Y3RuSn3Ge2 (P-62m)

This crystal was built from Y3RuGa3Ge2 (P-62m) by replacing Ga by Sn.

How was it computed?
The geometry is from r2SCAN (our DFT code, 500 eV cutoff) under symmetry constraints. Values from the hybrid HSE06 (our DFT code), PBEsol (our DFT code) and the machine-learned potential PET-MAD-S 1.6 follow a separate relaxation.

Computing times, on virtual CPUs of a shared AMD EPYC server
Method | k-points | One run
r2SCAN (our DFT code) | 5×5×8 | 70 s on 1 CPU
PBEsol (our DFT code) | 5×5×8 | 46 s on 1 CPU
v2-sregTM (VASP) | 5×5×8 | not given
r2SCAN+SOC (our DFT code) | 5×5×8 | 1.8 min on 2 CPUs
HSE06 (our DFT code) | 5×5×8 | 2.4 min on 6 CPUs
PET-MAD-S 1.6 | n/a | under 1 s on 1 CPU
PBEsol+DMFT (w2dynamics) | 8×6×6 | not given
One run is the wall time to compute the 9-atom cell from scratch, at fixed geometry with those k-points, plus any analysis of its bands, orbitals and charges, which differs between methods. DMFT's k-points and times are for primitive cells, which can have fewer atoms, and one run covers its bands and all the iterations of its loop.

HSE06 tends to make a metal's bands too wide and its moments too large, so a GGA is often nearer to measurement. The density of states is a broadened average over interpolated bands, and can be 20% or more from the value at the Fermi level itself.

Where are the atoms?
data_Y3RuSn3Ge2
_symmetry_space_group_name_H-M 'P-62m'
_symmetry_Int_Tables_number 189
_cell_length_a 7.445
_cell_length_b 7.445
_cell_length_c 4.206
_cell_angle_alpha 90
_cell_angle_beta 90
_cell_angle_gamma 120
loop_
_atom_site_label
_atom_site_fract_x
_atom_site_fract_y
_atom_site_fract_z
Sn1 0 0.2406 0.5
Ge1 0.3333 0.6667 0.5
Y1 0 0.5912 0
Ru1 0 0 0

What does the calculation predict?
Property | r2SCAN | HSE06 | PBEsol | PET-MAD-S 1.6
Formation energy (eV/atom) | −0.676 | −0.720 | −0.690 | −0.718
Volume per atom (Å³) | 22.43 | 22.21 | 21.77 | 22.25
Bulk modulus (GPa) | n/a | n/a | n/a | 79
Density of states at E_F (states/eV per atom) | 0.51 | 0.41 | 0.54 | n/a
Highest phonon at Γ (cm⁻¹) | n/a | n/a | 218 | 206

It has no band gap in r2SCAN. It has none in HSE06 either. Dynamical mean-field theory (PBEsol+DMFT in w2dynamics; U = 4.7 eV and J = 0.62 eV on Ru d) describes the paramagnet at 600 K. Such results depend on U and J. The paramagnet is a Fermi liquid. It has a mass enhancement of 1.0 and no large unscreened d moment.

What is known of its stability?
At 0 K, PBEsol finds almost no stiffness against one strain.